Relaxed structures: InGa3N3As

Films of InGa3N3As with (010) faces were cut to different thicknesses. Each has the bulk's composition, and bare surfaces. Indices refer to the conventional cell of the ordered crystal (Cm). The in-plane lattice was held at the bulk's, and all atoms relaxed.

InGa3N3As (Cm), relaxed in r2SCAN+D4:
{"group": "Cm", "cell": {"a": 12.673, "b": 3.499, "c": 5.971, "beta": 116.41}, "sites": [["As", "2a", 0.4356, 0.5, 0.6281], ["Ga", "2a", 0.0236, 0.5, 0.8882], ["Ga", "2a", 0.232, 0.5, 0.4059], ["Ga", "2a", 0.2508, 0, 0.9077], ["In", "2a", 0.496, 0.5, 0.2951], ["N", "2a", 0.1874, 0, 0.517], ["N", "2a", 0.1971, 0.5, 0.0348], ["N", "2a", 0.4276, 0, 0.0732]]}

The (010) surface of InGa3N3As (Cm), 3.5 Å film, relaxed in r2SCAN:
16
Lattice="11.3934 0.0107 0 -0.1744 5.994 0 0 0 14.7423" pbc="T T F"
As 4.491 4.951 5.357
In 5.877 0.797 6.544
N 7.906 0.879 6.82
Ga 2.669 5.28 6.903
Ga 5.734 3.737 7.056
N 10.44 5.232 7.137
Ga 8.604 5.299 7.161
N 1.915 0.843 7.252
N 7.525 3.846 7.491
N 4.83 2.229 7.606
Ga 2.994 2.296 7.582
Ga 0.124 0.734 7.686
Ga 8.453 2.289 7.839
N 2.122 3.871 7.922
In 0.094 3.789 8.198
As 10.275 1.959 9.385

The (010) surface of InGa3N3As (Cm), 3.5 Å film, relaxed in PBEsol:
16
Lattice="11.4079 -0.002 0 -0.1813 5.9958 0 0 0 14.7423" pbc="T T F"
As 4.504 4.95 5.364
In 5.877 0.786 6.584
N 7.908 0.87 6.821
Ga 2.675 5.278 6.903
Ga 5.74 3.732 7.064
N 10.442 5.225 7.12
N 1.917 0.839 7.232
Ga 8.604 5.292 7.171
N 7.531 3.836 7.511
N 4.829 2.228 7.623
Ga 2.99 2.296 7.572
Ga 0.127 0.735 7.678
Ga 8.47 2.279 7.839
N 2.114 3.869 7.921
In 0.082 3.785 8.159
As 10.298 1.951 9.378

The (010) surface of InGa3N3As (Cm), 3.5 Å film, relaxed in r2SCAN+D4:
16
Lattice="11.3484 0.0084 0 -0.1749 5.9713 0 0 0 14.7423" pbc="T T F"
As 4.464 4.917 5.353
In 5.854 0.795 6.522
N 7.884 0.884 6.785
Ga 2.655 5.259 6.908
Ga 5.706 3.723 7.064
N 10.405 5.199 7.125
Ga 8.571 5.28 7.143
N 1.905 0.849 7.24
N 7.491 3.838 7.503
N 4.818 2.21 7.618
Ga 2.984 2.29 7.599
Ga 0.119 0.733 7.678
Ga 8.416 2.278 7.835
N 2.123 3.866 7.958
In 0.092 3.776 8.22
As 10.226 1.936 9.389

The (010) surface of InGa3N3As (Cm), 5.2 Å film, relaxed in r2SCAN:
24
Lattice="11.3934 0.0107 0 -0.1744 5.994 0 0 0 16.4847" pbc="T T F"
As 4.836 4.522 5.91
N 10.352 5.223 6.478
Ga 0.243 0.717 6.579
In 5.707 0.906 6.594
N 2.096 0.799 6.722
N 7.762 1.082 6.685
Ga 2.728 5.1 6.801
Ga 8.527 5.458 6.857
Ga 2.725 1.96 8.242
N 4.776 2.025 8.242
As 10.567 2.031 8.242
Ga 8.203 2.167 8.242
N 2.092 3.934 8.242
Ga 5.628 3.874 8.242
N 7.691 4.117 8.242
In -0.102 4.326 8.242
Ga 8.527 5.458 9.628
Ga 2.728 5.1 9.683
N 2.096 0.799 9.763
N 7.762 1.082 9.8
Ga 0.243 0.717 9.906
In 5.707 0.906 9.891
N 10.352 5.223 10.007
As 4.836 4.522 10.575

The (010) surface of InGa3N3As (Cm), 5.2 Å film, relaxed in PBEsol:
24
Lattice="11.4079 -0.002 0 -0.1813 5.9958 0 0 0 16.4847" pbc="T T F"
As 4.842 4.509 5.912
N 10.358 5.205 6.475
Ga 0.249 0.71 6.587
In 5.713 0.886 6.613
N 2.106 0.802 6.713
N 7.769 1.084 6.675
Ga 2.733 5.103 6.81
Ga 8.535 5.462 6.869
Ga 2.722 1.958 8.242
N 4.776 2.025 8.242
As 10.568 2.011 8.242
Ga 8.196 2.165 8.242
N 2.079 3.928 8.242
Ga 5.629 3.88 8.242
N 7.694 4.113 8.242
In -0.112 4.324 8.242
Ga 8.535 5.462 9.616
Ga 2.733 5.103 9.675
N 2.106 0.802 9.771
N 7.769 1.084 9.81
Ga 0.249 0.71 9.898
In 5.713 0.886 9.872
N 10.358 5.205 10.01
As 4.842 4.509 10.573

The (010) surface of InGa3N3As (Cm), 5.2 Å film, relaxed in r2SCAN+D4:
24
Lattice="11.3484 0.0084 0 -0.1749 5.9713 0 0 0 16.4847" pbc="T T F"
As 4.822 4.494 5.908
N 10.31 5.196 6.473
Ga 0.242 0.717 6.572
In 5.678 0.907 6.588
N 2.094 0.799 6.72
N 7.73 1.082 6.682
Ga 2.719 5.076 6.8
Ga 8.489 5.434 6.855
Ga 2.714 1.953 8.242
N 4.755 2.016 8.242
As 10.525 2.018 8.242
Ga 8.167 2.16 8.242
N 2.084 3.917 8.242
Ga 5.604 3.861 8.242
N 7.659 4.105 8.242
In -0.104 4.312 8.242
Ga 8.489 5.434 9.63
Ga 2.719 5.076 9.685
N 2.094 0.799 9.764
N 7.73 1.082 9.802
Ga 0.242 0.717 9.913
In 5.678 0.907 9.897
N 10.31 5.196 10.012
As 4.822 4.494 10.577

The (010) surface of InGa3N3As (Cm), 7.0 Å film, relaxed in r2SCAN:
32
Lattice="11.3934 0.0107 0 -0.1744 5.994 0 0 0 18.227" pbc="T T F"
As 4.737 4.617 5.635
In 5.686 0.841 6.614
N 10.382 5.214 6.568
Ga 0.243 0.718 6.746
N 7.736 0.924 6.84
N 2.088 0.823 6.904
Ga 2.778 5.143 6.898
Ga 8.559 5.345 6.99
Ga 5.716 3.86 7.829
N 4.798 2.127 8.096
Ga 2.747 2.084 8.211
Ga 8.27 2.083 8.225
N 7.714 3.996 8.152
N 2.079 4.004 8.252
In -0.083 4.288 8.257
As 10.604 1.965 8.443
As 4.82 4.956 9.784
N 7.863 1.012 9.975
In 5.701 1.296 9.97
Ga 2.486 5.075 10.002
Ga 8.357 5.086 10.016
N 2.105 0.994 10.075
N 10.407 5.129 10.131
Ga 0.107 0.857 10.398
Ga 2.95 2.343 11.237
Ga 8.562 2.152 11.329
N 7.697 3.825 11.323
N 1.952 3.916 11.387
Ga 5.853 3.721 11.481
In -0.097 3.832 11.613
N 4.772 2.212 11.659
As 10.52 1.626 12.592

The (010) surface of InGa3N3As (Cm), 7.0 Å film, relaxed in PBEsol:
32
Lattice="11.4079 -0.002 0 -0.1813 5.9958 0 0 0 18.227" pbc="T T F"
As 4.741 4.61 5.633
N 10.389 5.202 6.561
In 5.69 0.81 6.662
Ga 0.25 0.716 6.763
N 7.745 0.926 6.832
N 2.097 0.823 6.91
Ga 2.79 5.146 6.915
Ga 8.57 5.352 7
Ga 5.722 3.852 7.821
N 4.799 2.124 8.112
Ga 2.742 2.077 8.232
Ga 8.268 2.08 8.23
N 7.72 3.996 8.155
In -0.091 4.287 8.248
N 2.07 4.001 8.259
As 10.607 1.949 8.456
As 4.813 4.948 9.771
N 7.865 1.002 9.968
In 5.704 1.288 9.979
Ga 2.473 5.078 9.997
Ga 8.355 5.074 9.995
N 2.107 0.999 10.072
N 10.412 5.121 10.115
Ga 0.108 0.855 10.406
Ga 2.957 2.355 11.227
Ga 8.585 2.147 11.312
N 7.71 3.82 11.317
N 1.95 3.925 11.395
Ga 5.863 3.713 11.464
In -0.104 3.808 11.565
N 4.776 2.205 11.666
As 10.535 1.611 12.594

The (010) surface of InGa3N3As (Cm), 7.0 Å film, relaxed in r2SCAN+D4:
32
Lattice="11.3484 0.0084 0 -0.1749 5.9713 0 0 0 18.227" pbc="T T F"
As 4.722 4.587 5.639
In 5.655 0.841 6.614
N 10.341 5.188 6.557
Ga 0.245 0.717 6.736
N 7.703 0.926 6.836
N 2.086 0.821 6.904
Ga 2.769 5.117 6.901
Ga 8.523 5.327 6.984
Ga 5.693 3.847 7.836
N 4.776 2.117 8.104
Ga 2.733 2.072 8.223
Ga 8.235 2.075 8.226
N 7.686 3.986 8.159
N 2.07 3.987 8.26
In -0.086 4.275 8.254
As 10.563 1.952 8.437
As 4.802 4.933 9.79
N 7.832 1.006 9.967
In 5.676 1.294 9.973
Ga 2.473 5.056 10.001
Ga 8.319 5.062 10.004
N 2.099 0.996 10.068
N 10.363 5.107 10.123
Ga 0.106 0.857 10.391
Ga 2.936 2.337 11.243
Ga 8.53 2.136 11.326
N 7.673 3.81 11.323
N 1.941 3.908 11.391
Ga 5.831 3.707 11.491
In -0.107 3.822 11.614
N 4.754 2.198 11.67
As 10.484 1.606 12.588

The (010) surface of InGa3N3As (Cm), 8.7 Å film, relaxed in r2SCAN:
40
Lattice="11.3934 0.0107 0 -0.1744 5.994 0 0 0 19.9694" pbc="T T F"
As 4.77 4.559 5.743
Ga 0.283 0.648 6.546
N 10.372 5.167 6.479
In 5.68 0.833 6.651
N 2.109 0.75 6.896
N 7.716 0.954 6.885
Ga 2.794 5.078 6.967
Ga 8.582 5.399 6.995
Ga 5.719 3.859 7.95
As 10.593 1.997 8.092
N 4.781 2.106 8.145
In -0.101 4.303 8.227
Ga 2.74 1.993 8.291
Ga 8.256 2.104 8.309
N 2.077 3.944 8.346
N 7.735 4.06 8.269
Ga 0.157 0.937 9.985
N 2.169 0.966 9.985
N 7.812 1.158 9.985
In 5.634 1.306 9.985
As 4.904 4.854 9.985
Ga 2.551 4.982 9.985
Ga 8.306 5.143 9.985
N 10.389 5.226 9.985
N 2.077 3.944 11.624
Ga 2.74 1.993 11.678
Ga 8.256 2.104 11.66
N 7.735 4.06 11.7
In -0.101 4.303 11.742
N 4.781 2.106 11.824
As 10.593 1.997 11.877
Ga 5.719 3.859 12.019
Ga 2.794 5.078 13.002
Ga 8.582 5.399 12.974
N 2.109 0.75 13.073
N 7.716 0.954 13.085
In 5.68 0.833 13.319
Ga 0.283 0.648 13.424
N 10.372 5.167 13.491
As 4.77 4.559 14.226

The (010) surface of InGa3N3As (Cm), 8.7 Å film, relaxed in PBEsol:
40
Lattice="11.4079 -0.002 0 -0.1813 5.9958 0 0 0 19.9694" pbc="T T F"
As 4.774 4.552 5.743
N 10.382 5.145 6.482
Ga 0.293 0.637 6.558
In 5.688 0.806 6.689
N 2.121 0.752 6.897
N 7.727 0.955 6.881
Ga 2.806 5.081 6.984
Ga 8.596 5.404 7.015
Ga 5.724 3.859 7.946
As 10.598 1.977 8.094
N 4.781 2.107 8.151
In -0.108 4.299 8.235
Ga 2.737 1.993 8.296
Ga 8.255 2.104 8.314
N 2.068 3.94 8.349
N 7.739 4.057 8.273
Ga 0.16 0.933 9.985
N 2.17 0.964 9.985
N 7.813 1.153 9.985
In 5.633 1.302 9.985
As 4.902 4.847 9.985
Ga 2.541 4.986 9.985
Ga 8.301 5.14 9.985
N 10.39 5.214 9.985
N 2.068 3.94 11.62
Ga 2.737 1.993 11.673
Ga 8.255 2.104 11.655
N 7.739 4.057 11.696
In -0.108 4.299 11.734
N 4.781 2.107 11.818
As 10.598 1.977 11.876
Ga 5.724 3.859 12.023
Ga 2.806 5.081 12.985
Ga 8.596 5.404 12.954
N 2.121 0.752 13.072
N 7.727 0.955 13.088
In 5.688 0.806 13.28
Ga 0.293 0.637 13.411
N 10.382 5.145 13.487
As 4.774 4.552 14.227

The (010) surface of InGa3N3As (Cm), 8.7 Å film, relaxed in r2SCAN+D4:
40
Lattice="11.3484 0.0084 0 -0.1749 5.9713 0 0 0 19.9694" pbc="T T F"
As 4.754 4.53 5.745
Ga 0.284 0.647 6.543
N 10.331 5.14 6.476
In 5.649 0.832 6.648
N 2.107 0.749 6.899
N 7.682 0.953 6.886
Ga 2.785 5.053 6.971
Ga 8.545 5.376 6.997
Ga 5.697 3.846 7.954
As 10.552 1.985 8.094
N 4.76 2.098 8.149
In -0.103 4.29 8.23
Ga 2.729 1.987 8.296
Ga 8.222 2.096 8.313
N 7.705 4.045 8.275
N 2.068 3.928 8.351
Ga 0.157 0.936 9.985
N 2.162 0.962 9.985
N 7.782 1.15 9.985
In 5.609 1.302 9.985
As 4.885 4.833 9.985
Ga 2.539 4.964 9.985
Ga 8.271 5.125 9.985
N 10.344 5.204 9.985
N 2.068 3.928 11.619
Ga 2.729 1.987 11.673
Ga 8.222 2.096 11.656
N 7.705 4.045 11.694
In -0.103 4.29 11.739
N 4.76 2.098 11.82
As 10.552 1.985 11.875
Ga 5.697 3.846 12.015
Ga 2.785 5.053 12.998
Ga 8.545 5.376 12.973
N 2.107 0.749 13.071
N 7.682 0.953 13.083
In 5.649 0.832 13.321
Ga 0.284 0.647 13.427
N 10.331 5.14 13.494
As 4.754 4.53 14.224
